Relaxed structures: TiSn2S6

Sheets with different numbers of (001) layers were taken from layered TiSn2S6, stacked as in the bulk. Indices refer to the conventional cell of the ordered crystal (C2/m). On the hexagonal axes of the simpler crystal in which Ti and Sn aren't told apart, (001) is of the type {0001}. Each sheet stands free in vacuum, and its atoms and in-plane lattice relaxed.

TiSn2S6 (C2/m), relaxed in PBE+D3(BJ) (VASP):
{"group": "C2/m", "cell": {"a": 18.787, "b": 3.571, "c": 5.708, "beta": 91.09}, "sites": [["S", "4i", 0.0505, 0, 0.2467], ["S", "4i", 0.1047, 0.5, 0.7443], ["S", "4i", 0.2219, 0.5, 0.2593], ["Sn", "4i", 0.1645, 0, 0.9978], ["Ti", "2b", 0, 0.5, 0]]}

A sheet of TiSn2S6 (C2/m), 1 layer, relaxed in PBE+D3(BJ) (VASP):
9
Lattice="9.5505 0.0001 0 -0.667 3.5064 0 0 0 15.9579" pbc="T T F"
S 5.149 0.979 6.487
S 1.631 2.127 6.515
S 7.975 3.334 6.569
Sn 3.038 0.578 7.972
Ti -0.334 1.753 7.979
Sn 5.846 2.929 7.986
S 0.909 0.173 9.389
S 7.253 1.38 9.443
S 3.735 2.527 9.471

A sheet of TiSn2S6 (C2/m), 2 layers, relaxed in PBE+D3(BJ) (VASP):
18
Lattice="9.5502 -0.0003 0 -0.6672 3.5072 0 0 0 21.6617" pbc="T T F"
S 5.14 0.978 6.427
S 1.578 2.117 6.516
S 7.985 3.336 6.587
Sn 3.035 0.577 7.91
Sn 5.846 2.929 7.918
Ti 9.182 1.747 8.066
S 0.915 0.174 9.409
S 7.206 1.371 9.43
S 3.733 2.527 9.407
S 1.569 2.116 12.231
S 5.042 0.959 12.255
S 7.86 3.312 12.253
Ti 9.143 1.739 13.596
Sn 2.929 0.557 13.744
Sn 5.74 2.909 13.752
S 0.789 0.15 15.075
S 7.197 1.369 15.146
S 3.635 2.509 15.235
